Relaxed structures: Mo2STe3

In Mo2STe3, one Mo atom in 12 (site 1 of 3) was replaced by Fe, Nb or W. All runs used one cell of 36 atoms, in which the atoms and the lattice relaxed.

Mo2STe3 (P-6m2), relaxed in r2SCAN+rVV10 (our DFT code):
{"group": "P-6m2", "cell": {"a": 3.444, "c": 27.491}, "sites": [["Mo", "1e", "2/3", "1/3", 0], ["Mo", "1f", "2/3", "1/3", 0.5], ["Mo", "2h", "1/3", "2/3", 0.2382], ["S", "2h", "1/3", "2/3", 0.0535], ["Te", "2h", "1/3", "2/3", 0.4333], ["Te", "2i", "2/3", "1/3", 0.1715], ["Te", "2i", "2/3", "1/3", 0.3049]]}

Mo2STe3 (P-6m2), relaxed in rVV10 (our DFT code):
{"group": "P-6m2", "cell": {"a": 3.497, "c": 27.556}, "sites": [["Mo", "1c", "1/3", "2/3", 0], ["Mo", "1d", "1/3", "2/3", 0.5], ["Mo", "2i", "2/3", "1/3", 0.2377], ["S", "2i", "2/3", "1/3", 0.0541], ["Te", "2h", "1/3", "2/3", 0.1701], ["Te", "2h", "1/3", "2/3", 0.3054], ["Te", "2i", "2/3", "1/3", 0.4324]]}

Mo2STe3 (P-6m2), relaxed in BEEF-vdW (VASP):
{"group": "P-6m2", "cell": {"a": 3.47, "c": 28.469}, "sites": [["Mo", "1e", "2/3", "1/3", 0], ["Mo", "1f", "2/3", "1/3", 0.5], ["Mo", "2h", "1/3", "2/3", 0.2398], ["S", "2h", "1/3", "2/3", 0.052], ["Te", "2h", "1/3", "2/3", 0.4349], ["Te", "2i", "2/3", "1/3", 0.1746], ["Te", "2i", "2/3", "1/3", 0.3048]]}

Fe substituting for Mo (site 1 of 3) in Mo2STe3 (P-6m2), 1 in 12, spin-polarized, relaxed in r2SCAN+rVV10 (our DFT code):
{"group": "P-62m", "cell": {"a": 6.011, "c": 27.367}, "sites": [["Fe", "1a", 0, 0, 0], ["Mo", "1b", 0, 0, 0.5], ["Mo", "2c", "1/3", "2/3", 0], ["Mo", "2d", "1/3", "2/3", 0.5], ["Mo", "6i", 0, 0.3333, 0.2381], ["S", "6i", 0, 0.3464, 0.0539], ["Te", "2e", 0, 0, 0.1712], ["Te", "2e", 0, 0, 0.3047], ["Te", "4h", "1/3", "2/3", 0.1714], ["Te", "4h", "1/3", "2/3", 0.3047], ["Te", "6i", 0, 0.3333, 0.4334]]}

Fe substituting for Mo (site 1 of 3) in Mo2STe3 (P-6m2), 1 in 12, spin-polarized, relaxed in rVV10 (our DFT code):
{"group": "P-62m", "cell": {"a": 6.083, "c": 27.237}, "sites": [["Fe", "1a", 0, 0, 0], ["Mo", "1b", 0, 0, 0.5], ["Mo", "2c", "1/3", "2/3", 0], ["Mo", "2d", "1/3", "2/3", 0.5], ["Mo", "6i", 0, 0.3344, 0.2352], ["S", "6i", 0, 0.3252, 0.0522], ["Te", "2e", 0, 0, 0.1674], ["Te", "2e", 0, 0, 0.3033], ["Te", "4h", "1/3", "2/3", 0.1669], ["Te", "4h", "1/3", "2/3", 0.3035], ["Te", "6i", 0, 0.3333, 0.4318]]}

Fe substituting for Mo (site 1 of 3) in Mo2STe3 (P-6m2), 1 in 12, spin-polarized, relaxed in BEEF-vdW (VASP):
{"group": "P-62m", "cell": {"a": 6.036, "c": 28.102}, "sites": [["Fe", "1a", 0, 0, 0], ["Mo", "1b", 0, 0, 0.5], ["Mo", "2c", "1/3", "2/3", 0], ["Mo", "2d", "1/3", "2/3", 0.5], ["Mo", "6i", 0, 0.334, 0.2369], ["S", "6i", 0, 0.3253, 0.0503], ["Te", "2e", 0, 0, 0.1714], ["Te", "2e", 0, 0, 0.3025], ["Te", "4h", "1/3", "2/3", 0.1711], ["Te", "4h", "1/3", "2/3", 0.3027], ["Te", "6i", 0, 0.3333, 0.4343]]}

Nb substituting for Mo (site 1 of 3) in Mo2STe3 (P-6m2), 1 in 12, spin-polarized, relaxed in r2SCAN+rVV10 (our DFT code):
{"group": "P-62m", "cell": {"a": 5.984, "c": 27.442}, "sites": [["Mo", "1b", 0, 0, 0.5], ["Mo", "2c", "1/3", "2/3", 0], ["Mo", "2d", "1/3", "2/3", 0.5], ["Mo", "6i", 0, 0.3333, 0.2384], ["Nb", "1a", 0, 0, 0], ["S", "6i", 0, 0.3403, 0.0539], ["Te", "2e", 0, 0, 0.1717], ["Te", "2e", 0, 0, 0.305], ["Te", "4h", "1/3", "2/3", 0.1717], ["Te", "4h", "1/3", "2/3", 0.305], ["Te", "6i", 0, 0.3333, 0.4334]]}

Nb substituting for Mo (site 1 of 3) in Mo2STe3 (P-6m2), 1 in 12, spin-polarized, relaxed in rVV10 (our DFT code):
{"group": "P-62m", "cell": {"a": 6.074, "c": 27.528}, "sites": [["Mo", "1b", 0, 0, 0.5], ["Mo", "2c", "1/3", "2/3", 0], ["Mo", "2d", "1/3", "2/3", 0.5], ["Mo", "6i", 0, 0.3332, 0.2381], ["Nb", "1a", 0, 0, 0], ["S", "6i", 0, 0.3398, 0.0544], ["Te", "2e", 0, 0, 0.1703], ["Te", "2e", 0, 0, 0.3056], ["Te", "4h", "1/3", "2/3", 0.1704], ["Te", "4h", "1/3", "2/3", 0.3056], ["Te", "6i", 0, 0.3333, 0.4324]]}

Nb substituting for Mo (site 1 of 3) in Mo2STe3 (P-6m2), 1 in 12, spin-polarized, relaxed in BEEF-vdW (VASP):
{"group": "P-62m", "cell": {"a": 6.029, "c": 28.344}, "sites": [["Mo", "1b", 0, 0, 0.5], ["Mo", "2c", "1/3", "2/3", 0], ["Mo", "2d", "1/3", "2/3", 0.5], ["Mo", "6i", 0, 0.3333, 0.239], ["Nb", "1a", 0, 0, 0], ["S", "6i", 0, 0.3397, 0.0525], ["Te", "2e", 0, 0, 0.1737], ["Te", "2e", 0, 0, 0.3043], ["Te", "4h", "1/3", "2/3", 0.1737], ["Te", "4h", "1/3", "2/3", 0.3043], ["Te", "6i", 0, "1/3", 0.4347]]}

W substituting for Mo (site 1 of 3) in Mo2STe3 (P-6m2), 1 in 12, relaxed in r2SCAN+rVV10 (our DFT code) (doubtful):
{"group": "P-62m", "cell": {"a": 5.959, "c": 27.537}, "sites": [["Mo", "1b", 0, 0, 0.5], ["Mo", "2c", "1/3", "2/3", 0], ["Mo", "2d", "1/3", "2/3", 0.5], ["Mo", "6i", 0, 0.3335, 0.2386], ["S", "6i", 0, 0.33, 0.0535], ["Te", "2e", 0, 0, 0.1721], ["Te", "2e", 0, 0, 0.3052], ["Te", "4h", "1/3", "2/3", 0.172], ["Te", "4h", "1/3", "2/3", 0.3052], ["Te", "6i", 0, 0.3333, 0.4334], ["W", "1a", 0, 0, 0]]}

W substituting for Mo (site 1 of 3) in Mo2STe3 (P-6m2), 1 in 12, relaxed in rVV10 (our DFT code):
{"group": "P-62m", "cell": {"a": 6.053, "c": 27.602}, "sites": [["Mo", "1b", 0, 0, 0.5], ["Mo", "2c", "1/3", "2/3", 0], ["Mo", "2d", "1/3", "2/3", 0.5], ["Mo", "6i", 0, 0.3335, 0.238], ["S", "6i", 0, 0.33, 0.0541], ["Te", "2e", 0, 0, 0.1705], ["Te", "2e", 0, 0, 0.3056], ["Te", "4h", "1/3", "2/3", 0.1704], ["Te", "4h", "1/3", "2/3", 0.3056], ["Te", "6i", 0, 0.3333, 0.4324], ["W", "1a", 0, 0, 0]]}

W substituting for Mo (site 1 of 3) in Mo2STe3 (P-6m2), 1 in 12, relaxed in BEEF-vdW (VASP):
{"group": "P-62m", "cell": {"a": 6.004, "c": 28.602}, "sites": [["Mo", "1b", 0, 0, 0.5], ["Mo", "2c", "1/3", "2/3", 0], ["Mo", "2d", "1/3", "2/3", 0.5], ["Mo", "6i", 0, 0.3334, 0.2405], ["S", "6i", 0, 0.3299, 0.0519], ["Te", "2e", 0, 0, 0.1756], ["Te", "2e", 0, 0, 0.3053], ["Te", "4h", "1/3", "2/3", 0.1756], ["Te", "4h", "1/3", "2/3", 0.3053], ["Te", "6i", 0, "1/3", 0.4351], ["W", "1a", 0, 0, 0]]}
